Crystal record: MgZnLa2In2 (Cmcm)

This crystal was built from MgLaSn (I4/mmm) by replacing 50% of the Mg by Zn in an ordered pattern, then replacing Sn by In, then rearranging the Zn and Mg atoms into a pattern of space group Cmcm.

Method
Our DFT code relaxed the cell in r2SCAN, with our DFT code's soft PAW datasets, plane waves to 500 eV, Gaussian smearing of 0.1 eV. That geometry also served for the hybrid HSE06 (our DFT code). A copy was also relaxed with PBEsol (our DFT code).

Computing times, on virtual CPUs of a shared AMD EPYC server
Method | k-points | One run
r2SCAN (our DFT code) | 5×5×5 | 96 s on 1 CPU
PBEsol (our DFT code) | 5×5×5 | 54 s on 1 CPU
SCAN+rVV10 (VASP) | 5×5×5 | not given
r2SCAN+SOC (our DFT code) | 5×5×5 | 1.8 min on 2 CPUs
HSE06 (our DFT code) | 5×5×5 | 2 min on 8 CPUs
One run is the wall time to compute the 12-atom cell from scratch, at fixed geometry with those k-points, plus any analysis of its bands, orbitals and charges, which differs between methods.

HSE06 tends to make a metal's bands too wide and its moments too large, so a GGA is often nearer to measurement. The density of states is a broadened average over interpolated bands, and can be 20% or more from the value at the Fermi level itself. The k-mesh alone can make changes of about 3% in the density of states, so its trend here is hardly resolved.

Structure
The crystal is orthorhombic (Cmcm). Its primitive cell in POSCAR format:
MgZnLa2In2
1.0
-4.5587 -4.5584 0
-4.543 4.5433 0
2.2715 -2.2717 -8.0525
Zn Mg In La
2 2 4 4
Direct
0.25 0.75 0
0.75 0.75 0
0.75 0.25 0
0.25 0.25 0
0 0.623 0.2343
0.5 0.1113 0.2343
0.5 0.877 0.7657
0 0.3887 0.7657
0 0.8312 0.6704
0.5 0.3392 0.6704
0.5 0.6688 0.3296
0 0.1608 0.3296

Stability
At 0 K, PBEsol finds it unstable, with imaginary vibration at the zone centre (down to 33i cm⁻¹). In r2SCAN another ordering, of space group C2/m, lies 12 meV/atom lower.

Properties
Property | Method and value
Formation energy (eV/atom) | r2SCAN gives −0.423, PBEsol gives −0.335
Volume per atom (Å³) | r2SCAN gives 27.79, PBEsol gives 26.59
Bulk modulus (GPa) | PBEsol gives 50
Density of states within 0.4 eV of E_F (states/eV per atom) | r2SCAN gives 0.85, HSE06 gives 0.75, PBEsol gives 0.93

It has no band gap in r2SCAN, and the states at the Fermi level are mainly La d and In p. It has none in HSE06 either.